Relaxed structures: Pb4CdSeTe4

In Pb4CdSeTe4, every Cd atom was replaced by Mg, Zn, Sn or Hg. Each began in the structure of Pb4CdSeTe4, and the atoms and the lattice relaxed within its symmetry.

Pb4CdSeTe4 (I4/mmm), unstable to distortion according to a learned potential, relaxed in PBEsol (VASP):
{"group": "I4/mmm", "cell": {"a": 4.51, "c": 31.048}, "sites": [["Cd", "2b", 0, 0, 0.5], ["Pb", "4e", 0, 0, 0.0925], ["Pb", "4e", 0, 0, 0.3004], ["Se", "2a", 0, 0, 0], ["Te", "4e", 0, 0, 0.1985], ["Te", "4e", 0, 0, 0.4077]]}

Pb4CdSeTe4 (I4/mmm), unstable to distortion according to a learned potential, relaxed in SCAN (VASP):
{"group": "I4/mmm", "cell": {"a": 4.555, "c": 31.38}, "sites": [["Cd", "2b", 0, 0, 0.5], ["Pb", "4e", 0, 0, 0.0908], ["Pb", "4e", 0, 0, 0.2988], ["Se", "2a", 0, 0, 0], ["Te", "4e", 0, 0, 0.1988], ["Te", "4e", 0, 0, 0.4089]]}

Pb4CdSeTe4 (I4/mmm), unstable to distortion according to a learned potential, relaxed in SCAN+rVV10 (VASP):
{"group": "I4/mmm", "cell": {"a": 4.531, "c": 31.208}, "sites": [["Cd", "2b", 0, 0, 0.5], ["Pb", "4e", 0, 0, 0.0917], ["Pb", "4e", 0, 0, 0.2996], ["Se", "2a", 0, 0, 0], ["Te", "4e", 0, 0, 0.1988], ["Te", "4e", 0, 0, 0.4083]]}

Pb4CdSeTe4 (I4/mmm), unstable to distortion according to a learned potential, relaxed in WC (SIESTA):
{"group": "I4/mmm", "cell": {"a": 4.514, "c": 31.154}, "sites": [["Cd", "2b", 0, 0, 0.5], ["Pb", "4e", 0, 0, 0.093], ["Pb", "4e", 0, 0, 0.3009], ["Se", "2a", 0, 0, 0], ["Te", "4e", 0, 0, 0.1985], ["Te", "4e", 0, 0, 0.4075]]}

Pb4MgSeTe4 (I4/mmm), unstable to distortion according to a learned potential, relaxed in PBEsol (VASP) (doubtful: two programs disagree under PBEsol):
{"group": "I4/mmm", "cell": {"a": 4.497, "c": 31.089}, "sites": [["Mg", "2b", 0, 0, 0.5], ["Pb", "4e", 0, 0, 0.0929], ["Pb", "4e", 0, 0, 0.3006], ["Se", "2a", 0, 0, 0], ["Te", "4e", 0, 0, 0.1987], ["Te", "4e", 0, 0, 0.4081]]}

Pb4MgSeTe4 (I4/mmm), unstable to distortion according to a learned potential, relaxed in SCAN+rVV10 (VASP):
{"group": "I4/mmm", "cell": {"a": 4.514, "c": 31.261}, "sites": [["Mg", "2b", 0, 0, 0.5], ["Pb", "4e", 0, 0, 0.0923], ["Pb", "4e", 0, 0, 0.2998], ["Se", "2a", 0, 0, 0], ["Te", "4e", 0, 0, 0.1989], ["Te", "4e", 0, 0, 0.4091]]}

Pb4MgSeTe4 (I4/mmm), unstable to distortion according to a learned potential, relaxed in WC (SIESTA):
{"group": "I4/mmm", "cell": {"a": 4.509, "c": 31.234}, "sites": [["Mg", "2b", 0, 0, 0.5], ["Pb", "4e", 0, 0, 0.0935], ["Pb", "4e", 0, 0, 0.3009], ["Se", "2a", 0, 0, 0], ["Te", "4e", 0, 0, 0.1986], ["Te", "4e", 0, 0, 0.4075]]}

Pb4ZnSeTe4 (I4/mmm), unstable to distortion according to a learned potential, relaxed in PBEsol (VASP):
{"group": "I4/mmm", "cell": {"a": 4.512, "c": 30.619}, "sites": [["Pb", "4e", 0, 0, 0.0913], ["Pb", "4e", 0, 0, 0.3018], ["Se", "2a", 0, 0, 0], ["Te", "4e", 0, 0, 0.1994], ["Te", "4e", 0, 0, 0.4134], ["Zn", "2b", 0, 0, 0.5]]}

Pb4ZnSeTe4 (I4/mmm), unstable to distortion according to a learned potential, relaxed in SCAN+rVV10 (VASP):
{"group": "I4/mmm", "cell": {"a": 4.54, "c": 30.787}, "sites": [["Pb", "4e", 0, 0, 0.0901], ["Pb", "4e", 0, 0, 0.3003], ["Se", "2a", 0, 0, 0], ["Te", "4e", 0, 0, 0.1994], ["Te", "4e", 0, 0, 0.4146], ["Zn", "2b", 0, 0, 0.5]]}

Pb4ZnSeTe4 (I4/mmm), unstable to distortion according to a learned potential, relaxed in WC (SIESTA):
{"group": "I4/mmm", "cell": {"a": 4.507, "c": 30.717}, "sites": [["Pb", "4e", 0, 0, 0.0923], ["Pb", "4e", 0, 0, 0.3029], ["Se", "2a", 0, 0, 0], ["Te", "4e", 0, 0, 0.1997], ["Te", "4e", 0, 0, 0.4131], ["Zn", "2b", 0, 0, 0.5]]}

Pb4SnSeTe4 (I4/mmm), unstable to distortion according to a learned potential, relaxed in SCAN+rVV10 (VASP):
{"group": "I4/mmm", "cell": {"a": 4.521, "c": 31.886}, "sites": [["Pb", "4e", 0, 0, 0.0956], ["Pb", "4e", 0, 0, 0.2996], ["Se", "2a", 0, 0, 0], ["Sn", "2b", 0, 0, 0.5], ["Te", "4e", 0, 0, 0.1986], ["Te", "4e", 0, 0, 0.4017]]}

Pb4SnSeTe4 (I4/mmm), unstable to distortion according to a learned potential, relaxed in WC (SIESTA):
{"group": "I4/mmm", "cell": {"a": 4.518, "c": 31.846}, "sites": [["Pb", "4e", 0, 0, 0.0956], ["Pb", "4e", 0, 0, 0.2994], ["Se", "2a", 0, 0, 0], ["Sn", "2b", 0, 0, 0.5], ["Te", "4e", 0, 0, 0.1981], ["Te", "4e", 0, 0, 0.4012]]}

Pb4HgSeTe4 (I4/mmm), unstable to distortion according to a learned potential, relaxed in PBEsol (VASP) (doubtful: two programs disagree under PBEsol):
{"group": "I4/mmm", "cell": {"a": 4.524, "c": 30.955}, "sites": [["Hg", "2b", 0, 0, 0.5], ["Pb", "4e", 0, 0, 0.0921], ["Pb", "4e", 0, 0, 0.3005], ["Se", "2a", 0, 0, 0], ["Te", "4e", 0, 0, 0.1986], ["Te", "4e", 0, 0, 0.4077]]}

Pb4HgSeTe4 (I4/mmm), unstable to distortion according to a learned potential, relaxed in SCAN (VASP):
{"group": "I4/mmm", "cell": {"a": 4.589, "c": 31.128}, "sites": [["Hg", "2b", 0, 0, 0.5], ["Pb", "4e", 0, 0, 0.09], ["Pb", "4e", 0, 0, 0.2992], ["Se", "2a", 0, 0, 0], ["Te", "4e", 0, 0, 0.1991], ["Te", "4e", 0, 0, 0.4102]]}

Pb4HgSeTe4 (I4/mmm), unstable to distortion according to a learned potential, relaxed in SCAN+rVV10 (VASP):
{"group": "I4/mmm", "cell": {"a": 4.563, "c": 30.969}, "sites": [["Hg", "2b", 0, 0, 0.5], ["Pb", "4e", 0, 0, 0.0907], ["Pb", "4e", 0, 0, 0.2999], ["Se", "2a", 0, 0, 0], ["Te", "4e", 0, 0, 0.199], ["Te", "4e", 0, 0, 0.4095]]}

Pb4HgSeTe4 (I4/mmm), unstable to distortion according to a learned potential, relaxed in WC (SIESTA):
{"group": "I4/mmm", "cell": {"a": 4.518, "c": 31.031}, "sites": [["Hg", "2b", 0, 0, 0.5], ["Pb", "4e", 0, 0, 0.0928], ["Pb", "4e", 0, 0, 0.3013], ["Se", "2a", 0, 0, 0], ["Te", "4e", 0, 0, 0.1987], ["Te", "4e", 0, 0, 0.408]]}

Pb4MgSeTe4 (I4/mmm), held on the lattice of Pb4CdSeTe4, relaxed in r2SCAN (VASP):
{"group": "I4/mmm", "cell": {"a": 4.581, "c": 31.489}, "sites": [["Mg", "2b", 0, 0, 0.5], ["Pb", "4e", 0, 0, 0.0916], ["Pb", "4e", 0, 0, 0.2999], ["Se", "2a", 0, 0, 0], ["Te", "4e", 0, 0, 0.1992], ["Te", "4e", 0, 0, 0.4098]]}

Pb4MgSeTe4 (I4/mmm), held on the lattice of Pb4CdSeTe4, relaxed in PBEsol (VASP):
{"group": "I4/mmm", "cell": {"a": 4.51, "c": 31.048}, "sites": [["Mg", "2b", 0, 0, 0.5], ["Pb", "4e", 0, 0, 0.0929], ["Pb", "4e", 0, 0, 0.3006], ["Se", "2a", 0, 0, 0], ["Te", "4e", 0, 0, 0.1987], ["Te", "4e", 0, 0, 0.4081]]}

Pb4MgSeTe4 (I4/mmm), held on the lattice of Pb4CdSeTe4, relaxed in SCAN+rVV10 (VASP):
{"group": "I4/mmm", "cell": {"a": 4.532, "c": 31.207}, "sites": [["Mg", "2b", 0, 0, 0.5], ["Pb", "4e", 0, 0, 0.0923], ["Pb", "4e", 0, 0, 0.2998], ["Se", "2a", 0, 0, 0], ["Te", "4e", 0, 0, 0.199], ["Te", "4e", 0, 0, 0.4091]]}

Pb4MgSeTe4 (I4/mmm), held on the lattice of Pb4CdSeTe4, relaxed in WC (SIESTA):
{"group": "I4/mmm", "cell": {"a": 4.514, "c": 31.153}, "sites": [["Mg", "2b", 0, 0, 0.5], ["Pb", "4e", 0, 0, 0.0936], ["Pb", "4e", 0, 0, 0.301], ["Se", "2a", 0, 0, 0], ["Te", "4e", 0, 0, 0.1987], ["Te", "4e", 0, 0, 0.4075]]}
